Relaxed structures: LaVO4

In LaVO4, one V atom in 4 was replaced by Cd or In. All runs used one cell of 24 atoms, in which the atoms and the lattice relaxed.

Cd substituting for V in LaVO4 (P21/c), 1 in 4, spin-polarized, relaxed in HSE06:
24
Lattice="-6.8813 -0.2317 -0.1718 -2.0225 -0.1773 -6.9549 -0.2492 -7.2398 -0.1183" pbc="T T T"
O -6.824 -5.984 -6.417
O -1.938 -1.359 -6.289
La -4.072 -2.672 -5.637
O -4.492 -7.295 -5.399
O -2.397 -4.119 -5.296
La -2.189 -6.378 -5.185
V -5.802 -6.257 -5.081
Cd -7.74 -3.156 -4.834
O -5.217 -4.821 -4.395
O -6.031 -2.088 -4.236
O -6.94 -6.92 -4.004
O -2.113 -1.108 -3.459
O -2.507 -5.504 -2.703
O -4.073 -2.772 -2.545
O -7.333 -3.803 -2.389
V -3.246 -1.345 -2.211
O -4.715 -7.4 -2.139
La -6.75 -1.293 -1.924
La -4.804 -4.95 -1.75
V -1.453 -4.811 -1.578
O -7.218 -6.181 -1.092
O -2.251 -1.441 -0.85
O -2.526 -4.256 -0.408
O -5.432 -2.933 -0.282

Cd substituting for V in LaVO4 (P21/c), 1 in 4, spin-polarized, relaxed in PBEsol:
24
Lattice="-6.783 -0.1723 -0.0984 -1.9258 0.0113 -6.9488 -0.1853 -7.1981 0.0638" pbc="T T T"
O -6.674 -2.582 -6.965
O -1.841 -1.172 -6.284
O -6.781 -5.503 -6.009
La -4.081 -2.334 -5.713
O -4.451 -7.079 -5.461
O -2.428 -3.859 -5.198
La -2.209 -6.17 -5.024
Cd -7.625 -2.813 -4.972
V -5.709 -6.115 -4.813
O -5.95 -1.981 -4.156
O -4.969 -4.871 -3.959
O -6.824 -6.988 -3.808
O -2.382 -1.09 -3.697
O -2.297 -5.383 -2.633
O -4.189 -2.625 -2.338
V -3.177 -1.253 -2.21
O -6.969 -3.743 -1.974
O -4.486 -7.191 -1.839
La -6.396 -1.315 -1.756
La -4.675 -4.805 -1.422
V -1.301 -4.794 -1.397
O -1.991 -1.414 -1.007
O -7.025 -6.156 -0.829
O -2.482 -4.271 -0.271

Cd substituting for V in LaVO4 (P21/c), 1 in 4, spin-polarized, relaxed in r2SCAN:
24
Lattice="-6.8674 -0.2079 -0.0602 -1.9068 -0.173 -6.8874 -0.2226 -7.2182 -0.1169" pbc="T T T"
O -6.782 -5.954 -6.261
O -1.936 -1.425 -6.14
La -4.102 -2.631 -5.543
O -4.436 -7.277 -5.303
O -2.295 -4.065 -5.24
La -2.137 -6.395 -5.129
V -5.735 -6.225 -4.939
Cd -7.619 -3.061 -4.84
O -5.126 -4.757 -4.31
O -6.023 -1.983 -4.098
O -6.859 -6.868 -3.816
O -2.059 -1.108 -3.424
O -2.461 -5.465 -2.726
O -4.077 -2.733 -2.542
O -7.194 -3.816 -2.223
V -3.185 -1.321 -2.167
O -4.6 -7.32 -2.062
La -6.593 -1.358 -1.708
La -4.769 -4.884 -1.643
V -1.401 -4.836 -1.562
O -7.199 -6.227 -0.944
O -2.164 -1.462 -0.822
O -2.499 -4.298 -0.384
O -5.03 -2.765 -0.179

Cd substituting for V in LaVO4 (P21/c), 1 in 4, spin-polarized, relaxed in r2SCAN+D3(BJ)-ATM:
24
Lattice="-6.8537 -0.2325 -0.1492 -1.9934 -0.1794 -6.8781 -0.249 -7.2326 -0.1185" pbc="T T T"
O -6.795 -6.034 -6.359
O -1.912 -1.378 -6.172
La -4.041 -2.657 -5.514
O -4.452 -7.297 -5.315
O -2.302 -4.117 -5.277
La -2.168 -6.404 -5.137
V -5.765 -6.246 -5.016
Cd -7.619 -3.147 -4.809
O -5.184 -4.764 -4.379
O -5.997 -1.994 -4.16
O -6.9 -6.864 -3.892
O -2.074 -1.125 -3.406
O -2.542 -5.508 -2.707
O -4.082 -2.779 -2.555
O -7.295 -3.818 -2.377
V -3.233 -1.35 -2.171
O -4.698 -7.387 -2.106
La -6.708 -1.324 -1.846
La -4.851 -4.938 -1.733
V -1.475 -4.82 -1.575
O -7.214 -6.198 -1.046
O -2.244 -1.453 -0.796
O -2.54 -4.255 -0.391
O -5.317 -2.931 -0.253

In substituting for V in LaVO4 (P21/c), 1 in 4, spin-polarized, relaxed in HSE06:
24
Lattice="-6.9699 0.1168 -0.2104 -2.0906 0.3288 -7.0772 0.1279 -7.2588 0.3201" pbc="T T T"
O -6.474 -2.247 -6.747
O -2.003 -0.638 -6.431
La -4.108 -1.925 -5.963
O -6.843 -5.136 -5.81
O -4.523 -6.745 -5.488
O -2.374 -3.398 -5.291
In -7.989 -1.744 -5.282
La -2.283 -5.702 -5.025
V -5.811 -5.962 -4.712
O -6.959 0.129 -4.25
O -6.179 -2.069 -4.232
O -2.768 -0.891 -3.879
O -5.072 -4.962 -3.602
O -1.767 -5.151 -2.714
V -3.284 -1.029 -2.261
O -4.336 -2.337 -2.117
La -6.513 -0.919 -1.869
O -6.929 -3.301 -1.635
O -4.185 -6.988 -1.532
V -1.018 -4.723 -1.291
O -1.96 -1.268 -1.248
La -4.627 -4.593 -1.143
O -6.894 -5.801 -0.868
O -2.293 -4.359 -0.221

In substituting for V in LaVO4 (P21/c), 1 in 4, spin-polarized, relaxed in PBEsol:
24
Lattice="-6.9119 0.0845 -0.2252 -2.0897 0.3298 -6.9821 0.0939 -7.2383 0.328" pbc="T T T"
O -6.453 -2.209 -6.765
O -2.044 -0.618 -6.327
La -4.168 -1.932 -5.868
O -6.876 -5.073 -5.686
O -4.591 -6.745 -5.526
In -7.932 -1.814 -5.272
O -2.421 -3.397 -5.209
La -2.393 -5.691 -4.933
V -5.796 -5.931 -4.654
O -6.142 -1.957 -4.207
O -6.89 0.142 -4.122
O -2.761 -0.83 -3.852
O -4.895 -4.968 -3.597
O -1.791 -5.191 -2.663
O -4.317 -2.383 -2.175
V -3.249 -1.046 -2.231
La -6.438 -0.98 -1.838
O -6.853 -3.358 -1.636
O -4.181 -6.996 -1.435
V -1.027 -4.741 -1.238
O -1.913 -1.348 -1.236
La -4.611 -4.589 -1.101
O -6.844 -5.85 -0.829
O -2.308 -4.384 -0.152

In substituting for V in LaVO4 (P21/c), 1 in 4, spin-polarized, relaxed in r2SCAN:
24
Lattice="-6.9625 0.1015 -0.2417 -2.1205 0.3257 -7.0452 0.113 -7.2739 0.3197" pbc="T T T"
O -6.504 -2.235 -6.794
O -2.046 -0.623 -6.395
La -4.158 -1.947 -5.919
O -6.909 -5.119 -5.789
O -4.607 -6.781 -5.575
In -7.995 -1.746 -5.301
O -2.396 -3.388 -5.243
La -2.392 -5.694 -4.991
V -5.845 -5.975 -4.738
O -6.194 -2.064 -4.245
O -6.965 0.121 -4.236
O -2.779 -0.833 -3.878
O -4.99 -4.997 -3.655
O -1.867 -5.168 -2.669
V -3.275 -1.044 -2.255
O -4.334 -2.375 -2.184
La -6.5 -0.956 -1.88
O -6.924 -3.346 -1.663
O -4.192 -7.025 -1.475
V -1.038 -4.752 -1.265
O -1.942 -1.335 -1.253
La -4.608 -4.616 -1.164
O -6.896 -5.851 -0.902
O -2.286 -4.41 -0.138

In substituting for V in LaVO4 (P21/c), 1 in 4, spin-polarized, relaxed in r2SCAN+D3(BJ)-ATM:
24
Lattice="-6.9389 0.0955 -0.2506 -2.1232 0.318 -7.0155 0.1072 -7.2587 0.3129" pbc="T T T"
O -6.492 -2.241 -6.795
O -2.05 -0.622 -6.367
La -4.154 -1.955 -5.884
O -6.909 -5.103 -5.779
O -4.619 -6.78 -5.589
In -7.969 -1.745 -5.29
O -2.392 -3.378 -5.207
La -2.416 -5.681 -4.972
V -5.839 -5.964 -4.742
O -6.178 -2.063 -4.231
O -6.949 0.124 -4.221
O -2.772 -0.813 -3.864
O -4.954 -4.993 -3.674
O -1.92 -5.153 -2.642
O -4.32 -2.383 -2.205
V -3.262 -1.05 -2.245
La -6.477 -0.966 -1.883
O -6.904 -3.355 -1.679
O -4.183 -7.024 -1.454
V -1.045 -4.749 -1.259
La -4.58 -4.617 -1.183
O -1.931 -1.359 -1.248
O -6.876 -5.854 -0.923
O -2.268 -4.418 -0.104
